Relaxed structures: NiAlNO

Films of NiAlNO with (101) faces were cut to different thicknesses. Each has the bulk's composition, and bare surfaces. Indices refer to the conventional cell of the ordered crystal (P4/nmm). The in-plane lattice was held at the bulk's, and all atoms relaxed.

NiAlNO (P4/nmm), relaxed in r2SCAN:
{"group": "P4/nmm", "origin": 2, "cell": {"a": 3.587, "c": 6.447}, "sites": [["Al", "2c", 0.25, 0.25, 0.6114], ["N", "2c", 0.25, 0.25, 0.8929], ["Ni", "2a", 0.25, 0.75, 0], ["O", "2b", 0.25, 0.75, 0.5]]}

The (101) surface of NiAlNO (P4/nmm), 6.3 Å film, relaxed in r2SCAN:
16
Lattice="7.3925 0 0 0 3.5826 0 0 0 17.6899" pbc="T T F"
N 7.387 0 6.672
Ni 6.898 1.791 6.744
O 3.175 0 6.761
Al 3.636 1.791 7.153
Al 1.545 0 7.675
N 5.338 1.791 7.844
Ni 5.928 0 7.927
O 2.08 1.791 8.12
O 1.207 0 9.57
N 5.342 0 9.846
Ni 4.752 1.791 9.763
Al 1.742 1.791 10.015
Al 7.044 0 10.537
Ni 3.782 0 10.946
O 0.112 1.791 10.929
N 3.293 1.791 11.018

The (101) surface of NiAlNO (P4/nmm), 6.3 Å film, relaxed in PBEsol:
16
Lattice="7.5215 0 0 0 3.545 0 0 0 17.6899" pbc="T T F"
N 0.023 0 6.683
O 3.265 0 6.784
Ni 7.068 1.772 6.774
Al 3.748 1.772 7.222
Al 1.603 0 7.667
Ni 6.065 0 7.891
N 5.479 1.772 7.881
O 2.143 1.772 8.132
O 1.202 0 9.558
N 5.387 0 9.809
Ni 4.802 1.772 9.799
Al 1.742 1.772 10.023
Al 7.118 0 10.468
Ni 3.799 0 10.916
O 0.079 1.772 10.906
N 3.322 1.772 11.007

The (101) surface of NiAlNO (P4/nmm), 9.4 Å film, relaxed in r2SCAN:
24
Lattice="7.3925 0 0 0 3.5826 0 0 0 20.8165" pbc="T T F"
N 0.198 0 6.686
Ni 7.096 1.791 6.744
O 3.305 0 6.844
Al 3.774 1.791 7.208
Al 1.682 0 7.764
N 5.518 1.791 7.789
Ni 6.11 0 7.922
O 2.234 1.791 8.228
Ni 4.961 1.791 9.635
O 1.337 0 9.709
N 5.499 0 9.822
Al 1.917 1.791 10.084
Al 7.121 0 10.732
N 3.539 1.791 10.995
O 0.308 1.791 11.108
Ni 4.077 0 11.182
O 6.804 0 12.588
Ni 2.928 1.791 12.894
N 3.52 0 13.028
Al 7.356 1.791 13.053
Al 5.264 0 13.609
O 5.733 1.791 13.972
Ni 1.941 0 14.073
N 1.448 1.791 14.131

The (101) surface of NiAlNO (P4/nmm), 9.4 Å film, relaxed in PBEsol:
24
Lattice="7.5215 0 0 0 3.545 0 0 0 20.8165" pbc="T T F"
N 0.256 0 6.718
Ni 7.306 1.772 6.793
O 3.428 0 6.884
Al 3.929 1.772 7.295
Al 1.777 0 7.773
Ni 6.279 0 7.894
N 5.689 1.772 7.861
O 2.34 1.772 8.264
O 1.355 0 9.707
N 5.621 0 9.769
Ni 5.063 1.772 9.759
Al 1.951 1.772 10.114
Al 7.244 0 10.702
N 3.575 1.772 11.048
Ni 4.133 0 11.058
O 0.319 1.772 11.109
O 6.855 0 12.553
Ni 2.917 1.772 12.922
N 3.506 0 12.955
Al 7.419 1.772 13.043
Al 5.266 0 13.522
O 5.767 1.772 13.932
Ni 1.89 0 14.023
N 1.418 1.772 14.099

The (101) surface of NiAlNO (P4/nmm), 12.5 Å film, relaxed in r2SCAN:
32
Lattice="7.3925 0 0 0 3.5826 0 0 0 23.943" pbc="T T F"
N 0.381 0 6.684
Ni 7.27 1.791 6.737
O 3.469 0 6.908
Al 3.937 1.791 7.262
Al 1.835 0 7.798
N 5.702 1.791 7.779
Ni 6.298 0 7.93
O 2.38 1.791 8.275
Ni 5.178 1.791 9.626
O 1.475 0 9.776
N 5.707 0 9.836
Al 2.078 1.791 10.123
Al 7.275 0 10.821
N 3.738 1.791 10.962
Ni 4.279 0 11.166
O 0.471 1.791 11.22
O 6.925 0 12.723
Ni 3.116 1.791 12.777
N 3.658 0 12.981
Al 0.12 1.791 13.122
Al 5.318 0 13.82
N 1.689 1.791 14.107
O 5.921 1.791 14.167
Ni 2.217 0 14.317
O 5.015 0 15.668
Ni 1.097 1.791 16.013
Al 5.561 1.791 16.145
N 1.694 0 16.164
Al 3.459 0 16.681
O 3.926 1.791 17.035
Ni 0.126 0 17.206
N 7.014 1.791 17.259

The (101) surface of NiAlNO (P4/nmm), 12.5 Å film, relaxed in PBEsol:
32
Lattice="7.5215 0 0 0 3.545 0 0 0 23.943" pbc="T T F"
N 0.113 0 6.715
O 3.279 0 6.786
Ni 7.126 1.772 6.787
Al 3.78 1.772 7.179
Al 1.649 0 7.727
N 5.509 1.772 7.781
Ni 6.141 0 7.961
O 2.231 1.772 8.194
O 1.329 0 9.693
Ni 5.103 1.772 9.708
N 5.741 0 9.9
Al 1.954 1.772 10.048
Al 7.327 0 10.828
N 3.574 1.772 10.902
Ni 4.236 0 11.13
O 0.435 1.772 11.212
O 7.089 0 12.731
Ni 3.288 1.772 12.813
N 3.95 0 13.041
Al 0.198 1.772 13.115
Al 5.571 0 13.895
N 1.784 1.772 14.043
Ni 2.421 0 14.235
O 6.196 1.772 14.25
O 5.293 0 15.749
Ni 1.384 1.772 15.982
N 2.015 0 16.162
Al 5.876 1.772 16.216
Al 3.745 0 16.764
Ni 0.399 0 17.156
O 4.246 1.772 17.157
N 7.412 1.772 17.228

The (101) surface of NiAlNO (P4/nmm), 15.6 Å film, relaxed in r2SCAN:
40
Lattice="7.3925 0 0 0 3.5826 0 0 0 27.0696" pbc="T T F"
N 0.515 0 6.689
Ni 0.006 1.791 6.736
O 3.597 0 6.93
Al 4.064 1.791 7.28
Al 1.96 0 7.811
N 5.834 1.791 7.773
Ni 6.433 0 7.941
O 2.501 1.791 8.291
Ni 5.324 1.791 9.629
O 1.606 0 9.805
N 5.859 0 9.845
Al 2.213 1.791 10.139
Al 0.017 0 10.848
N 3.885 1.791 10.949
Ni 4.434 0 11.177
O 0.604 1.791 11.256
O 7.046 0 12.776
Ni 3.334 1.791 12.776
N 3.882 0 13.013
Al 0.271 1.791 13.145
Al 5.483 0 13.925
N 1.872 1.791 14.057
Ni 2.42 0 14.293
O 6.1 1.791 14.294
O 5.15 0 15.813
Ni 1.319 1.791 15.892
N 1.869 0 16.121
Al 5.737 1.791 16.222
Al 3.54 0 16.931
N 7.287 1.791 17.225
O 4.147 1.791 17.264
Ni 0.43 0 17.441
O 3.253 0 18.778
Ni 6.713 1.791 19.129
N 7.312 0 19.297
Al 3.794 1.791 19.258
Al 1.689 0 19.79
O 2.157 1.791 20.14
Ni 5.747 0 20.334
N 5.239 1.791 20.381

The (101) surface of NiAlNO (P4/nmm), 15.6 Å film, relaxed in PBEsol:
40
Lattice="7.5215 0 0 0 3.545 0 0 0 27.0696" pbc="T T F"
N 0.089 0 6.717
O 3.248 0 6.767
Ni 7.099 1.772 6.79
Al 3.751 1.772 7.157
Al 1.627 0 7.724
N 5.475 1.772 7.765
Ni 6.114 0 7.961
O 2.214 1.772 8.187
O 1.328 0 9.694
Ni 5.107 1.772 9.696
N 5.757 0 9.917
Al 1.957 1.772 10.042
Al 7.337 0 10.84
N 3.579 1.772 10.888
Ni 4.253 0 11.134
O 0.447 1.772 11.222
O 7.11 0 12.757
Ni 3.351 1.772 12.804
N 4.024 0 13.069
Al 0.236 1.772 13.116
Al 5.618 0 13.954
N 1.83 1.772 14
Ni 2.503 0 14.266
O 6.265 1.772 14.313
O 5.407 0 15.848
Ni 1.6 1.772 15.936
N 2.275 0 16.182
Al 6.039 1.772 16.229
Al 3.897 0 17.028
N 0.097 1.772 17.153
Ni 0.747 0 17.373
O 4.526 1.772 17.376
O 3.64 0 18.882
Ni 7.262 1.772 19.109
N 0.379 0 19.304
Al 4.227 1.772 19.345
Al 2.103 0 19.913
Ni 6.276 0 20.279
O 2.606 1.772 20.302
N 5.765 1.772 20.353
